Computed properties of Ag2SrI4 (C2/m)

Ag2SrI4 was modelled from Li2CaI4 (C2/m) by replacing Ca by Sr, then replacing Li by Ag.

How was it computed?
r2SCAN: meta-GGA DFT (our DFT code), gave the structure
HSE06: hybrid DFT (our DFT code), at the r2SCAN geometry
PBEsol: plane-wave DFT (our DFT code), relaxed for itself

Computing times, on virtual CPUs of a shared AMD EPYC server
Method | k-points | One run
r2SCAN (our DFT code) | 5×5×3 | 54 s on 1 CPU
PBEsol (our DFT code) | 5×5×3 | 50 s on 1 CPU
SCAN (VASP) | 5×5×3 | not given
MS1 (VASP) | 5×5×3 | not given
DD-r2SCANH (VASP) | 3×3×2 | not given
HSE06 (our DFT code) | 3×3×2 | 42 s on 1 CPU
HSE06+BSE (VASP) | 5×5×3 | not given
One run is the wall time to compute the 7-atom cell from scratch, at fixed geometry with those k-points, plus any analysis of its bands, orbitals and charges, which differs between methods. One run of DD-r2SCANH (VASP) leaves out the run for its permittivity. Semilocal runs correct the energies, forces and stresses of HSE06 (our DFT code) for a coarse k-mesh, and a single run's time leaves them out. The time of a method with +BSE in its name includes its semilocal bands and screening, but not the run whose gap it borrows.

Spin-orbit coupling is left out of the properties listed below, though the crystal holds I. The formation energy's elemental references include the I2 molecule. The HSE06 k-mesh is coarse, which can put its gap about 0.05 eV off.

Where are the atoms?
The crystal is monoclinic (C2/m). Its primitive cell in POSCAR format:
Ag2SrI4
1.0
7.543 -2.4206 0.0289
7.543 2.4206 0.0289
-1.7597 0 7.7076
Ag Sr I
2 1 4
Direct
0.3196 0.3196 0.4044
0.6804 0.6804 0.5956
0 0 0
0.1252 0.1252 0.4026
0.8748 0.8748 0.5974
0.3697 0.3697 0.0836
0.6303 0.6303 0.9164

Sr has 6 I at 3.28 to 3.33 Å; Ag has 4 I at 2.80 to 2.93 Å.

What is known of its stability?
At 0 K, r2SCAN finds a vibration that is very soft or unstable.

What does the calculation predict?
Property | Method and value
Band gap (eV) | r2SCAN gives 2.97, HSE06 gives 3.56, PBEsol gives 2.34
Formation energy (eV/atom) | r2SCAN gives −1.126, PBEsol gives −0.985
Volume per atom (Å³) | r2SCAN gives 40.24, PBEsol gives 37.96
Harmonic-mean electron mass (m_e) | r2SCAN gives 0.304, HSE06 gives 0.293, PBEsol gives 0.265
Harmonic-mean hole mass (m_e) | r2SCAN gives 0.89, HSE06 gives 0.79, PBEsol gives 0.73

In r2SCAN the gap is direct; the valence edge is mainly I p and Ag d. The hybrid DD-r2SCANH in the program VASP disagrees on the band gap, giving 4.55 eV. Excitons were added by the Bethe-Salpeter equation (HSE06+BSE, in VASP), on r2SCAN bands moved rigidly to the gap of HSE06. The equation's k-mesh and limited bands can put its refractive index 5% off, or 10% near the absorption edge. HSE06's gap is often 1 to 3 eV too narrow in a wide-gap crystal, and about 1 eV in a thin film, which puts the excitons too low by as much, and an index up to 15% too high. In HSE06+BSE, the mean refractive index at 589 nm is 2.28.